Sc2HfN3 (I4/mmm)

This crystal was built from Sc2TiN3 (I4/mmm) by replacing Ti by Hf.

How was it computed?
We optimised the atoms and lattice with plane-wave r2SCAN in our DFT code, keeping the symmetry. We then ran RPA@r2SCAN (VASP) on the result. For comparison we relaxed it with the hybrid HSE06 (our DFT code) and PBEsol (our DFT code).

Computing times, on virtual CPUs of a shared Intel Xeon server
Method | k-points | One run
r2SCAN (our DFT code) | 11×11×11 | 2 min on 1 CPU
r2SCAN (VASP) | 11×11×11 | not given
PBEsol (our DFT code) | 11×11×11 | 46 s on 1 CPU
r2SCAN+rVV10 (VASP) | 11×11×11 | not given
MN15-L (VASP) | 11×11×11 | not given
HSE06 (our DFT code) | 9×9×9 | 2.6 min on 6 CPUs
RPA@r2SCAN (VASP) | n/a | not given
One run is the wall time to compute the 6-atom cell from scratch, at fixed geometry with those k-points, plus any analysis of its bands, orbitals and charges, which differs between methods. The RPA's time for a cell covers about twenty starts of its program, on the primitive cell and several k-meshes, which count as one run.

The RPA's numerical error is about 5 meV per atom in a crystal with a clear gap and 15 in one without, or at times three times that, so it doesn't resolve smaller differences. HSE06 tends to make a metal's bands too wide and its moments too large, so a GGA is often nearer to measurement. The density of states is a broadened average over interpolated bands, and can be 20% or more from the value at the Fermi level itself.

Where are the atoms?
The crystal is tetragonal, I4/mmm (No. 139), with a = 3.186 Å, c = 13.475 Å. Its sites are N 2b (0, 0, 1/2), 4e (0, 0, 0.1648); Sc 4e (0, 0, 0.3310); Hf 2a (0, 0, 0).

What does the calculation predict?
Property | Method and value
Formation energy (eV/atom) | r2SCAN gives −2.169, HSE06 gives −2.051, PBEsol gives −2.085, RPA@r2SCAN gives −2.040
Volume per atom (Å³) | r2SCAN gives 11.40, HSE06 gives 11.34, PBEsol gives 11.18
Bulk modulus (GPa) | HSE06 gives 242, PBEsol gives 239
Density of states at E_F (states/eV per atom) | r2SCAN gives 0.17, HSE06 gives 0.15, PBEsol gives 0.17
Shear modulus (GPa) | HSE06 gives 188, PBEsol gives 183
Debye temperature from elasticity (K) | HSE06 gives 728, PBEsol gives 717
Highest phonon at Γ (cm⁻¹) | r2SCAN gives 591, HSE06 gives 597, PBEsol gives 586

It has no band gap in r2SCAN, and the states at the Fermi level are mainly Sc d and Hf d. It has none in HSE06 either.

What is known of its stability?
At 0 K, r2SCAN finds no imaginary vibration at the zone centre.